Relaxed structures: GaAl2PAs2

One point defect at a time was put into GaAl2PAs2: Ga vacancy; P-on-As antisite (next to 4 Al); Cu interstitial. The perfect cell has 24 atoms. Its lattice was held, and the atoms relaxed.

A neutral Ga vacancy in GaAl2PAs2 (P3m1), 24-atom cell, relaxed in PBE (Quantum ESPRESSO):
{"group": "P3m1", "cell": {"a": 8.0, "c": 9.806}, "sites": [["Al", "1b", "1/3", "2/3", 0.9969], ["Al", "1c", "2/3", "1/3", 0.6597], ["Al", "3d", 0.1636, 0.3273, 0.6547], ["Al", "3d", 0.3322, 0.1661, 0.0039], ["As", "1b", "1/3", "2/3", 0.2522], ["As", "1c", "2/3", "1/3", 0.9154], ["As", "3d", 0.1656, 0.3312, 0.9122], ["As", "3d", 0.3101, 0.1551, 0.2583], ["Ga", "3d", 0.5017, 0.0034, 0.3389], ["P", "1a", 0, 0, 0.5771], ["P", "3d", 0.0004, 0.5002, 0.5846]]}

A neutral P-on-As antisite (next to 4 Al) in GaAl2PAs2 (P3m1), 24-atom cell, relaxed in PBE (Quantum ESPRESSO):
{"group": "P3m1", "cell": {"a": 8.0, "c": 9.806}, "sites": [["Al", "1a", 0, 0, 0.6666], ["Al", "1c", "2/3", "1/3", 0.9998], ["Al", "3d", 0, 0.5, 0.6597], ["Al", "3d", 0.163, 0.3259, 0.9972], ["As", "1c", "2/3", "1/3", 0.2537], ["As", "3d", 0.0005, 0.5003, 0.9132], ["As", "3d", 0.1658, 0.3317, 0.2506], ["Ga", "1b", "1/3", "2/3", 0.3374], ["Ga", "3d", 0.3324, 0.1662, 0.3418], ["P", "1a", 0, 0, 0.9132], ["P", "1b", "1/3", "2/3", 0.5826], ["P", "3d", 0.3319, 0.166, 0.5864]]}

A neutral Cu interstitial in GaAl2PAs2 (P3m1), 24-atom cell, spin-polarized, relaxed in PBE (Quantum ESPRESSO):
{"group": "P3m1", "cell": {"a": 8.0, "c": 9.806}, "sites": [["Al", "1a", 0, 0, 0.6636], ["Al", "1c", "2/3", "1/3", 0.016], ["Al", "3d", 0.1653, 0.3306, 0.0049], ["Al", "3d", 0.5014, 0.0027, 0.6609], ["As", "1a", 0, 0, 0.9153], ["As", "1c", "2/3", "1/3", 0.2648], ["As", "3d", 0.1653, 0.3307, 0.2562], ["As", "3d", 0.5029, 0.0058, 0.9181], ["Cu", "1b", "1/3", "2/3", 0.8244], ["Ga", "1b", "1/3", "2/3", 0.3348], ["Ga", "3d", 0.3316, 0.1658, 0.3461], ["P", "1b", "1/3", "2/3", 0.5835], ["P", "3d", 0.3319, 0.1659, 0.5896]]}
